Relaxed structures: InGaAlN3

A uniaxial stress strained InGaAlN3 along [100]. Positive strain is tensile. Indices refer to the conventional cell of the ordered crystal (Cm). The atoms and the rest of the lattice relaxed, so that the only stress is the imposed one.

InGaAlN3 (Cm), -2.4% uniaxial strain along [100], relaxed in PBE (VASP):
{"group": "Cm", "cell": {"a": 11.944, "b": 3.306, "c": 7.861, "beta": 104.68}, "sites": [["Al", "2a", 0.2839, 0, 0.0584], ["Al", "2a", 0.3828, 0.5, 0.7779], ["Ga", "2a", 0.2277, 0, 0.4417], ["Ga", "2a", 0.438, 0.5, 0.3899], ["In", "2a", 0.0557, 0.5, 0.1141], ["In", "2a", 0.1109, 0.5, 0.7181], ["N", "2a", 0.0942, 0, 0.5431], ["N", "2a", 0.1696, 0, 0.1851], ["N", "2a", 0.2744, 0.5, 0.9225], ["N", "2a", 0.3187, 0.5, 0.5273], ["N", "2a", 0.4188, 0, 0.2463], ["N", "2a", 0.4653, 0, 0.8357]]}

InGaAlN3 (Cm), -1.2% uniaxial strain along [100], relaxed in PBE (VASP):
{"group": "Cm", "cell": {"a": 12.091, "b": 3.297, "c": 7.834, "beta": 104.76}, "sites": [["Al", "2a", 0.2839, 0, 0.0585], ["Al", "2a", 0.3829, 0.5, 0.7781], ["Ga", "2a", 0.2274, 0, 0.442], ["Ga", "2a", 0.4379, 0.5, 0.3907], ["In", "2a", 0.0555, 0.5, 0.1154], ["In", "2a", 0.111, 0.5, 0.7193], ["N", "2a", 0.094, 0, 0.5421], ["N", "2a", 0.1697, 0, 0.1842], ["N", "2a", 0.2746, 0.5, 0.9215], ["N", "2a", 0.3187, 0.5, 0.527], ["N", "2a", 0.4186, 0, 0.2457], ["N", "2a", 0.4658, 0, 0.8357]]}

InGaAlN3 (Cm), +1.2% uniaxial strain along [100], relaxed in PBE (VASP):
{"group": "Cm", "cell": {"a": 12.385, "b": 3.28, "c": 7.776, "beta": 104.95}, "sites": [["Al", "2a", 0.2837, 0, 0.0587], ["Al", "2a", 0.3831, 0.5, 0.7786], ["Ga", "2a", 0.2271, 0, 0.4425], ["Ga", "2a", 0.4378, 0.5, 0.3921], ["In", "2a", 0.0552, 0.5, 0.1178], ["In", "2a", 0.1111, 0.5, 0.7216], ["N", "2a", 0.0938, 0, 0.5402], ["N", "2a", 0.1699, 0, 0.1825], ["N", "2a", 0.2749, 0.5, 0.9197], ["N", "2a", 0.3186, 0.5, 0.5262], ["N", "2a", 0.4182, 0, 0.2445], ["N", "2a", 0.4665, 0, 0.8355]]}

InGaAlN3 (Cm), +2.4% uniaxial strain along [100], relaxed in PBE (VASP):
{"group": "Cm", "cell": {"a": 12.532, "b": 3.274, "c": 7.746, "beta": 105.05}, "sites": [["Al", "2a", 0.2837, 0, 0.0588], ["Al", "2a", 0.3832, 0.5, 0.7789], ["Ga", "2a", 0.227, 0, 0.4428], ["Ga", "2a", 0.4378, 0.5, 0.3927], ["In", "2a", 0.0552, 0.5, 0.119], ["In", "2a", 0.1111, 0.5, 0.7226], ["N", "2a", 0.0937, 0, 0.5393], ["N", "2a", 0.1699, 0, 0.1816], ["N", "2a", 0.275, 0.5, 0.9189], ["N", "2a", 0.3185, 0.5, 0.5258], ["N", "2a", 0.4181, 0, 0.244], ["N", "2a", 0.4668, 0, 0.8354]]}

InGaAlN3 (Cm), +2.4% uniaxial strain along [100], other dimensions held, relaxed in PBE (VASP):
{"group": "Cm", "cell": {"a": 12.532, "b": 3.288, "c": 7.818, "beta": 105.19}, "sites": [["Al", "2a", 0.2836, 0, 0.059], ["Al", "2a", 0.383, 0.5, 0.7788], ["Ga", "2a", 0.227, 0, 0.4427], ["Ga", "2a", 0.4378, 0.5, 0.3922], ["In", "2a", 0.0551, 0.5, 0.1181], ["In", "2a", 0.1108, 0.5, 0.7219], ["N", "2a", 0.0938, 0, 0.54], ["N", "2a", 0.17, 0, 0.1824], ["N", "2a", 0.2749, 0.5, 0.9193], ["N", "2a", 0.3188, 0.5, 0.526], ["N", "2a", 0.4183, 0, 0.244], ["N", "2a", 0.4668, 0, 0.8356]]}
